Relaxed structures: BaSrZr2O6

Biaxial strain was applied to BaSrZr2O6 in the (001) plane. Positive strain is tensile. Indices refer to the conventional cell of the ordered crystal (Cmcm). The atoms and the rest of the lattice relaxed, so that the only stress is the imposed one.

BaSrZr2O6 (Cmcm), -1.6% biaxial strain in the (001) plane, relaxed in r2SCAN (VASP):
{"group": "Cmcm", "cell": {"a": 8.17, "b": 8.232, "c": 8.412}, "sites": [["Ba", "4c", 0, 0.4916, 0.25], ["O", "8e", 0.2202, 0.5, 0], ["O", "8f", 0, 0.2151, 0.0356], ["O", "8g", 0.2149, 0.2425, 0.75], ["Sr", "4c", 0, 0.0089, 0.75], ["Zr", "8d", 0.25, 0.25, 0]]}

BaSrZr2O6 (Cmcm), -1.6% biaxial strain in the (001) plane, relaxed in PBE (Quantum ESPRESSO):
{"group": "Cmcm", "cell": {"a": 8.218, "b": 8.268, "c": 8.463}, "sites": [["Ba", "4c", 0, 0.4912, 0.25], ["O", "8e", 0.2201, 0.5, 0], ["O", "8f", 0, 0.2148, 0.0366], ["O", "8g", 0.2139, 0.2417, 0.75], ["Sr", "4c", 0, 0.0093, 0.75], ["Zr", "8d", 0.25, 0.25, 0]]}

BaSrZr2O6 (Cmcm), -0.8% biaxial strain in the (001) plane, relaxed in r2SCAN (VASP):
{"group": "Cmcm", "cell": {"a": 8.236, "b": 8.299, "c": 8.358}, "sites": [["Ba", "4c", 0, 0.4931, 0.75], ["O", "8e", 0.2268, 0.5, 0], ["O", "8f", 0, 0.2217, 0.5378], ["O", "8g", 0.2122, 0.2425, 0.25], ["Sr", "4c", 0, 0.008, 0.25], ["Zr", "8d", 0.25, 0.25, 0]]}

BaSrZr2O6 (Cmcm), -0.8% biaxial strain in the (001) plane, relaxed in PBE (Quantum ESPRESSO):
{"group": "Cmcm", "cell": {"a": 8.285, "b": 8.335, "c": 8.41}, "sites": [["Ba", "4c", 0, 0.4926, 0.25], ["O", "8e", 0.2258, 0.5, 0], ["O", "8f", 0, 0.2204, 0.0381], ["O", "8g", 0.2119, 0.2418, 0.75], ["Sr", "4c", 0, 0.0087, 0.75], ["Zr", "8d", 0.25, 0.25, 0]]}

BaSrZr2O6 (Cmcm), +0.8% biaxial strain in the (001) plane, relaxed in r2SCAN (VASP):
{"group": "Cmcm", "cell": {"a": 8.369, "b": 8.433, "c": 8.266}, "sites": [["Ba", "4c", 0, 0.496, 0.25], ["O", "8e", 0.2375, 0.5, 0], ["O", "8f", 0, 0.232, 0.0394], ["O", "8g", 0.2091, 0.243, 0.75], ["Sr", "4c", 0, 0.0069, 0.75], ["Zr", "8d", 0.25, 0.25, 0]]}

BaSrZr2O6 (Cmcm), +0.8% biaxial strain in the (001) plane, relaxed in PBE (Quantum ESPRESSO):
{"group": "Cmcm", "cell": {"a": 8.418, "b": 8.469, "c": 8.318}, "sites": [["Ba", "4c", 0, 0.4951, 0.25], ["O", "8e", 0.2352, 0.5, 0], ["O", "8f", 0, 0.2295, 0.0392], ["O", "8g", 0.2093, 0.2423, 0.75], ["Sr", "4c", 0, 0.0079, 0.75], ["Zr", "8d", 0.25, 0.25, 0]]}

BaSrZr2O6 (Cmcm), +1.6% biaxial strain in the (001) plane, relaxed in r2SCAN (VASP):
{"group": "Cmcm", "cell": {"a": 8.436, "b": 8.5, "c": 8.228}, "sites": [["Ba", "4c", 0, 0.4971, 0.25], ["O", "8e", 0.241, 0.5, 0], ["O", "8f", 0, 0.2354, 0.0393], ["O", "8g", 0.2083, 0.2433, 0.75], ["Sr", "4c", 0, 0.0069, 0.75], ["Zr", "8d", 0.25, 0.25, 0]]}

BaSrZr2O6 (Cmcm), +1.6% biaxial strain in the (001) plane, relaxed in PBE (Quantum ESPRESSO):
{"group": "Cmcm", "cell": {"a": 8.485, "b": 8.537, "c": 8.279}, "sites": [["Ba", "4c", 0, 0.4962, 0.25], ["O", "8e", 0.2383, 0.5, 0], ["O", "8f", 0, 0.2326, 0.0392], ["O", "8g", 0.2085, 0.2426, 0.75], ["Sr", "4c", 0, 0.0079, 0.75], ["Zr", "8d", 0.25, 0.25, 0]]}

BaSrZr2O6 (Cmcm), +1.6% biaxial strain in the (001) plane, other dimensions held, relaxed in r2SCAN (VASP):
{"group": "Cmcm", "cell": {"a": 8.436, "b": 8.5, "c": 8.309}, "sites": [["Ba", "4c", 0, 0.4966, 0.25], ["O", "8e", 0.2401, 0.5, 0], ["O", "8f", 0, 0.2348, 0.0374], ["O", "8g", 0.211, 0.2435, 0.75], ["Sr", "4c", 0, 0.0068, 0.75], ["Zr", "8d", 0.25, 0.25, 0]]}

BaSrZr2O6 (Cmcm), +1.6% biaxial strain in the (001) plane, other dimensions held, relaxed in PBE (Quantum ESPRESSO):
{"group": "Cmcm", "cell": {"a": 8.485, "b": 8.537, "c": 8.361}, "sites": [["Ba", "4c", 0, 0.4955, 0.25], ["O", "8e", 0.2369, 0.5, 0], ["O", "8f", 0, 0.2315, 0.0372], ["O", "8g", 0.2112, 0.2426, 0.75], ["Sr", "4c", 0, 0.0082, 0.75], ["Zr", "8d", 0.25, 0.25, 0]]}
